Computed properties of Cu5Pb (C2/m)

Cu5Pb was modelled from Cu5Ge (C2/m) by replacing Ge by Pb.

The geometry is from r2SCAN (VASP, 500 eV cutoff) under symmetry constraints. Single-point runs followed with RPA@r2SCAN (VASP). Values from PBEsol (Quantum ESPRESSO) and the machine-learned potential PET-MAD-S 1.6 follow a separate relaxation.

Computing times, on virtual CPUs of a shared Intel Xeon server
Method | k-points | One run
r2SCAN (VASP) | 12×12×8 | not given
r2SCAN (GPAW) | 12×12×8 | 6.2 min on 8 CPUs
PBEsol (Quantum ESPRESSO) | 12×12×8 | not given
RPA@r2SCAN (VASP) | n/a | not given
PET-MAD-S 1.6 | n/a | under 1 s on 1 CPU
One run is the wall time to compute the 6-atom cell from scratch, at fixed geometry with those k-points, plus any analysis of its bands, orbitals and charges, which differs between methods. The RPA's time for a cell covers about twenty starts of its program, on the primitive cell and several k-meshes, which count as one run.

The RPA's numerical error is about 5 meV per atom in a crystal with a clear gap and 15 in one without, or at times three times that, so it doesn't resolve smaller differences. The density of states is a broadened average over interpolated bands, and can be 20% or more from the value at the Fermi level itself.

Formation energy (eV/atom): r2SCAN gives 0.171, PBEsol gives 0.168, RPA@r2SCAN gives 0.121, PET-MAD-S 1.6 gives 0.168
Volume per atom (Å³): r2SCAN gives 14.12, PBEsol gives 13.71, PET-MAD-S 1.6 gives 14.24
Bulk modulus (GPa): PET-MAD-S 1.6 gives 88
Density of states at E_F (states/eV per atom): r2SCAN gives 0.29, PBEsol gives 0.30

It has no band gap in r2SCAN. VdW-DF2 in the program VASP has no result, as it relaxes the crystal to another structure.

At 0 K, PET-MAD-S 1.6 finds a vibration that is very soft or unstable. In r2SCAN it is unstable against its elements.

The crystal is monoclinic (C2/m). Its primitive cell in POSCAR format:
Cu5Pb
1.0
-1.7888 -1.3852 3.9522
1.7888 -1.3852 3.9522
0 5.9135 0.2245
Cu Pb
5 1
Direct
0 0 0
0.3367 0.3367 0.7184
0.6633 0.6633 0.2816
0.3282 0.3282 0.136
0.6718 0.6718 0.864
0 0 0.5